Crystal record: TaCoNi8Al2 (P4/mmm)

The starting structure is that of TaNi9Al2 (P4/mmm), with the Ni on one of its sites replaced by Co.

VASP relaxed the atoms and the lattice in PBE, with PBE PAW potentials (Al, Co, Ni_pv, Ta_pv), a 520 eV cutoff, Gaussian smearing of 0.1 eV and 8×8×3 k-points along the computed cell's own vectors. The spins are collinear and spin–orbit coupling is left out, so no moment has an orbital part. An atom's moment is the part within a sphere round it, so the atoms' moments needn't add up to the cell's. In a test, a search of spin orders like the one below ended with antiparallel spins for three in four known antiferromagnets, and with parallel ones for seven in eight ferromagnets.

Computing times, on virtual CPUs of a shared Intel Xeon server
Method | k-points | Work | Runs | Total CPU time
PBE (VASP) | 8×8×3 | 1 cell of 12 atoms, relaxed | 6 | 6.2 h
A total includes any relaxation, mostly from another method's geometry, and further runs for band edges, spin states, other properties or references, whose cells and meshes can differ.

The PBE formation energy is against the pure elements, each relaxed by the same method, and has no fitted corrections. In a test on known compounds, such values lay typically 0.05 eV per atom from measured enthalpies, and over 0.18 in one case of ten. It doesn't show whether the crystal is stable against other compounds.

The crystal is tetragonal, P4/mmm (No. 123), with a = 3.586 Å, c = 10.785 Å. These and the sites are of the conventional cell, and the computed one has 12 atoms.

Element | Site | Position | Spin moment in PBE (μB)
Al | 2g | 0, 0, 0.3389 | −0.01
Co | 1c | 1/2, 1/2, 0 | 0.39
Ni | 2h | 1/2, 1/2, 0.3370 | 0.14
Ni | 4i | 0, 1/2, 0.1721 | 0.14
Ni | 2e | 0, 1/2, 1/2 | 0.15
Ta | 1a | 0, 0, 0 | −0.07

Property | Method and value
Net spin moment of the 12-atom cell | PBE gives 1.29 μB
Formation energy | PBE gives −0.415 eV/atom
Volume | PBE gives 11.56 Å³ per atom

In PBE the state given has parallel spins, and no gap or one of under 0.1 eV. Its spins started with sizes of 2.5 μB on Co and 1.5 μB on Ni. The crystal was first relaxed from a start with parallel spins, and two other patterns of signs were then tried at that geometry. The first state is the one given. The nearest other had antiparallel spins that cancel, and lay 10 meV per atom of Co above it. An order that wasn't tried may lie lower. The relaxation kept the symmetry of the atoms and their starting spins. Any distortions of under 0.02 Å were then averaged out.